Relaxed structures: BaZrP2

One point defect at a time was put into BaZrP2: Zr vacancy; Ba vacancy; Li interstitial. The perfect cell has 28 atoms. Its lattice was held, and the atoms relaxed.

A neutral Zr vacancy in BaZrP2 (R-3m), 28-atom cell, relaxed in r2SCAN:
{"group": "R-3", "cell": {"a": 10.565, "c": 21.734}, "sites": [["Ba", "3a", 0, 0, 0], ["Ba", "18f", 0.0494, 0.8151, 0.6618], ["P", "6c", 0, 0, 0.2337], ["P", "18f", 0.0489, 0.8096, 0.8997], ["P", "18f", 0.0512, 0.7943, 0.4355], ["Zr", "18f", 0.0474, 0.8115, 0.1665]]}

A neutral Zr vacancy in BaZrP2 (R-3m), 28-atom cell, relaxed in PBEsol:
{"group": "R-3", "cell": {"a": 10.365, "c": 21.528}, "sites": [["Ba", "3b", 0, 0, 0.5], ["Ba", "18f", 0.0474, 0.2353, 0.1627], ["P", "6c", 0, 0, 0.2652], ["P", "18f", 0.049, 0.251, 0.9363], ["P", "18f", 0.0498, 0.24, 0.4001], ["Zr", "18f", 0.0475, 0.2349, 0.6665]]}

A neutral Zr vacancy in BaZrP2 (R-3m), 28-atom cell, relaxed in r2SCAN+SOC:
{"group": "R-3", "cell": {"a": 10.564, "c": 21.732}, "sites": [["Ba", "3b", 0, 0, 0.5], ["Ba", "18f", 0.0494, 0.2344, 0.1618], ["P", "6c", 0, 0, 0.2663], ["P", "18f", 0.049, 0.2394, 0.3997], ["P", "18f", 0.0512, 0.2567, 0.9355], ["Zr", "18f", 0.0474, 0.2358, 0.6664]]}

A neutral Ba vacancy in BaZrP2 (R-3m), 28-atom cell, relaxed in r2SCAN:
{"group": "R-3", "cell": {"a": 10.565, "c": 21.734}, "sites": [["Ba", "18f", 0.0579, 0.8052, 0.6663], ["P", "6c", 0, 0, 0.2348], ["P", "18f", 0.0457, 0.8121, 0.896], ["P", "18f", 0.0487, 0.8113, 0.4338], ["Zr", "3b", 0, 0, 0.5], ["Zr", "18f", 0.0459, 0.809, 0.1675]]}

A neutral Ba vacancy in BaZrP2 (R-3m), 28-atom cell, relaxed in PBEsol:
{"group": "R-3", "cell": {"a": 10.365, "c": 21.528}, "sites": [["Ba", "18f", 0.0578, 0.2526, 0.6663], ["P", "6c", 0, 0, 0.2355], ["P", "18f", 0.0449, 0.2316, 0.8968], ["P", "18f", 0.0487, 0.2374, 0.4331], ["Zr", "3b", 0, 0, 0.5], ["Zr", "18f", 0.0459, 0.2377, 0.168]]}

A neutral Ba vacancy in BaZrP2 (R-3m), 28-atom cell, relaxed in r2SCAN+SOC:
{"group": "R-3", "cell": {"a": 10.564, "c": 21.732}, "sites": [["Ba", "18f", 0.0579, 0.2526, 0.6663], ["P", "6c", 0, 0, 0.2348], ["P", "18f", 0.0457, 0.2335, 0.896], ["P", "18f", 0.0487, 0.2374, 0.4338], ["Zr", "3b", 0, 0, 0.5], ["Zr", "18f", 0.046, 0.237, 0.1674]]}

A neutral Li interstitial in BaZrP2 (R-3m), 28-atom cell, relaxed in r2SCAN:
{"group": "R3", "cell": {"a": 10.565, "c": 21.734}, "sites": [["Ba", "3a", 0, 0, 0.0014], ["Ba", "9b", 0.0499, 0.8118, 0.6602], ["Ba", "9b", 0.1431, 0.4282, 0.9908], ["Li", "3a", 0, 0, 0.8732], ["P", "3a", 0, 0, 0.2246], ["P", "3a", 0, 0, 0.7621], ["P", "9b", 0.0464, 0.8084, 0.8916], ["P", "9b", 0.0468, 0.8108, 0.4251], ["P", "9b", 0.1415, 0.4306, 0.7603], ["P", "9b", 0.1474, 0.4298, 0.2251], ["Zr", "3a", 0, 0, 0.4917], ["Zr", "9b", 0.0452, 0.8065, 0.16], ["Zr", "9b", 0.1298, 0.4095, 0.4896]]}

A neutral Li interstitial in BaZrP2 (R-3m), 28-atom cell, relaxed in PBEsol:
{"group": "R3", "cell": {"a": 10.365, "c": 21.528}, "sites": [["Ba", "3a", 0, 0, 0.9891], ["Ba", "9b", 0.0476, 0.2383, 0.666], ["Ba", "9b", 0.1451, 0.7164, 0.9967], ["Li", "3a", 0, 0, 0.1151], ["P", "3a", 0, 0, 0.228], ["P", "3a", 0, 0, 0.765], ["P", "9b", 0.0447, 0.2361, 0.8972], ["P", "9b", 0.0508, 0.2366, 0.4311], ["P", "9b", 0.1407, 0.7136, 0.7648], ["P", "9b", 0.1437, 0.7129, 0.2324], ["Zr", "3a", 0, 0, 0.4987], ["Zr", "9b", 0.0534, 0.2558, 0.1669], ["Zr", "9b", 0.1411, 0.713, 0.4972]]}

A neutral Li interstitial in BaZrP2 (R-3m), 28-atom cell, relaxed in r2SCAN+SOC:
{"group": "R3", "cell": {"a": 10.564, "c": 21.732}, "sites": [["Ba", "3a", 0, 0, 0.9888], ["Ba", "9b", 0.0482, 0.2384, 0.6661], ["Ba", "9b", 0.1451, 0.7165, 0.9966], ["Li", "3a", 0, 0, 0.117], ["P", "3a", 0, 0, 0.2281], ["P", "3a", 0, 0, 0.7655], ["P", "9b", 0.0443, 0.2361, 0.8965], ["P", "9b", 0.0509, 0.2368, 0.4317], ["P", "9b", 0.1417, 0.7131, 0.7652], ["P", "9b", 0.1442, 0.7134, 0.2317], ["Zr", "3a", 0, 0, 0.4985], ["Zr", "9b", 0.0536, 0.2572, 0.1672], ["Zr", "9b", 0.1398, 0.7119, 0.4968]]}
